Relaxed structures: NbSi3C4

In NbSi3C4, every Nb atom was replaced by Ti, Hf or Ta. Each began in the structure of NbSi3C4, and the atoms and the lattice relaxed within its symmetry.

NbSi3C4 (R3m), relaxed in OFR2 (VASP):
{"group": "R3m", "cell": {"a": 3.144, "c": 31.847}, "sites": [["C", "3a", 0, 0, 0.248], ["C", "3a", 0, 0, 0.5025], ["C", "3a", 0, 0, 0.7572], ["C", "3a", 0, 0, 0.9933], ["Nb", "3a", 0, 0, 0.0612], ["Si", "3a", 0, 0, 0.3084], ["Si", "3a", 0, 0, 0.5625], ["Si", "3a", 0, 0, 0.8168]]}

NbSi3C4 (R3m), relaxed in HSE06 (our DFT code):
{"group": "R3m", "cell": {"a": 3.135, "c": 31.686}, "sites": [["C", "3a", 0, 0, 0.248], ["C", "3a", 0, 0, 0.5024], ["C", "3a", 0, 0, 0.7571], ["C", "3a", 0, 0, 0.9932], ["Nb", "3a", 0, 0, 0.0614], ["Si", "3a", 0, 0, 0.3084], ["Si", "3a", 0, 0, 0.5626], ["Si", "3a", 0, 0, 0.8169]]}

TiSi3C4 (R3m), relaxed in OFR2 (VASP):
{"group": "R3m", "cell": {"a": 3.133, "c": 31.207}, "sites": [["C", "3a", 0, 0, 0.2488], ["C", "3a", 0, 0, 0.5016], ["C", "3a", 0, 0, 0.7546], ["C", "3a", 0, 0, 0.9956], ["Si", "3a", 0, 0, 0.31], ["Si", "3a", 0, 0, 0.5625], ["Si", "3a", 0, 0, 0.8149], ["Ti", "3a", 0, 0, 0.062]]}

TiSi3C4 (R3m), relaxed in HSE06 (our DFT code):
{"group": "R3m", "cell": {"a": 3.122, "c": 31.082}, "sites": [["C", "3a", 0, 0, 0.2487], ["C", "3a", 0, 0, 0.5016], ["C", "3a", 0, 0, 0.7546], ["C", "3a", 0, 0, 0.9956], ["Si", "3a", 0, 0, 0.3099], ["Si", "3a", 0, 0, 0.5625], ["Si", "3a", 0, 0, 0.815], ["Ti", "3a", 0, 0, 0.0621]]}

HfSi3C4 (R3m), unstable to distortion according to a learned potential, relaxed in r2SCAN (our DFT code):
{"group": "R3m", "cell": {"a": 3.181, "c": 31.944}, "sites": [["C", "3a", 0, 0, 0.2477], ["C", "3a", 0, 0, 0.5028], ["C", "3a", 0, 0, 0.7585], ["C", "3a", 0, 0, 0.9924], ["Hf", "3a", 0, 0, 0.062], ["Si", "3a", 0, 0, 0.3074], ["Si", "3a", 0, 0, 0.5622], ["Si", "3a", 0, 0, 0.8171]]}

HfSi3C4 (R3m), unstable to distortion according to a learned potential, relaxed in OFR2 (VASP):
{"group": "R3m", "cell": {"a": 3.186, "c": 31.983}, "sites": [["C", "3a", 0, 0, 0.0074], ["C", "3a", 0, 0, 0.2417], ["C", "3a", 0, 0, 0.4973], ["C", "3a", 0, 0, 0.7523], ["Hf", "3a", 0, 0, 0.9381], ["Si", "3a", 0, 0, 0.1831], ["Si", "3a", 0, 0, 0.4377], ["Si", "3a", 0, 0, 0.6924]]}

HfSi3C4 (R3m), unstable to distortion according to a learned potential, relaxed in HSE06 (our DFT code):
{"group": "R3m", "cell": {"a": 3.179, "c": 31.905}, "sites": [["C", "3a", 0, 0, 0.2476], ["C", "3a", 0, 0, 0.5028], ["C", "3a", 0, 0, 0.7585], ["C", "3a", 0, 0, 0.9924], ["Hf", "3a", 0, 0, 0.0621], ["Si", "3a", 0, 0, 0.3072], ["Si", "3a", 0, 0, 0.5622], ["Si", "3a", 0, 0, 0.8172]]}

TaSi3C4 (R3m), relaxed in OFR2 (VASP):
{"group": "R3m", "cell": {"a": 3.147, "c": 31.799}, "sites": [["C", "3a", 0, 0, 0.0066], ["C", "3a", 0, 0, 0.2429], ["C", "3a", 0, 0, 0.4977], ["C", "3a", 0, 0, 0.752], ["Si", "3a", 0, 0, 0.1832], ["Si", "3a", 0, 0, 0.4374], ["Si", "3a", 0, 0, 0.6915], ["Ta", "3a", 0, 0, 0.9387]]}

TaSi3C4 (R3m), relaxed in HSE06 (our DFT code):
{"group": "R3m", "cell": {"a": 3.14, "c": 31.648}, "sites": [["C", "3a", 0, 0, 0.248], ["C", "3a", 0, 0, 0.5023], ["C", "3a", 0, 0, 0.7569], ["C", "3a", 0, 0, 0.9933], ["Si", "3a", 0, 0, 0.3085], ["Si", "3a", 0, 0, 0.5627], ["Si", "3a", 0, 0, 0.8169], ["Ta", "3a", 0, 0, 0.0614]]}
